Relaxed structures: InVP2Br2

A uniaxial stress strained InVP2Br2 along [1-100]. Positive strain is tensile. Indices refer to the conventional cell of the ordered crystal (P-6m2). The atoms and the rest of the lattice relaxed, so that the only stress is the imposed one.

InVP2Br2 (P-6m2), -1% uniaxial strain along [1-100], relaxed in PBE+D3(BJ) (VASP):
{"group": "Amm2", "cell": {"a": 11.76, "b": 3.687, "c": 6.287}, "sites": [["Br", "4c", 0.3293, 0, 0.9989], ["In", "2b", 0.5, 0, 0.3343], ["P", "4c", 0.095, 0, 0.3344], ["V", "2a", 0, 0, 0.9991]]}

InVP2Br2 (P-6m2), -2% uniaxial strain along [1-100], relaxed in PBE+D3(BJ) (VASP):
{"group": "Amm2", "cell": {"a": 11.762, "b": 3.71, "c": 6.224}, "sites": [["Br", "4c", 0.3292, 0, 0.9978], ["In", "2b", 0.5, 0, 0.3356], ["P", "4c", 0.0951, 0, 0.3354], ["V", "2a", 0, 0, 0.9981]]}

InVP2Br2 (P-6m2), -3% uniaxial strain along [1-100], relaxed in PBE+D3(BJ) (VASP):
{"group": "Amm2", "cell": {"a": 11.763, "b": 3.734, "c": 6.16}, "sites": [["Br", "4c", 0.3291, 0, 0.9964], ["In", "2b", 0.5, 0, 0.3367], ["P", "4c", 0.0952, 0, 0.3367], ["V", "2a", 0, 0, 0.9971]]}

InVP2Br2 (P-6m2), -3% uniaxial strain along [1-100], other dimensions held, relaxed in PBE+D3(BJ) (VASP):
{"group": "Amm2", "cell": {"a": 11.753, "b": 3.667, "c": 6.16}, "sites": [["Br", "4c", 0.3281, 0, 0.9973], ["In", "2b", 0.5, 0, 0.3352], ["P", "4c", 0.0959, 0, 0.3358], ["V", "2a", 0, 0, 0.9985]]}
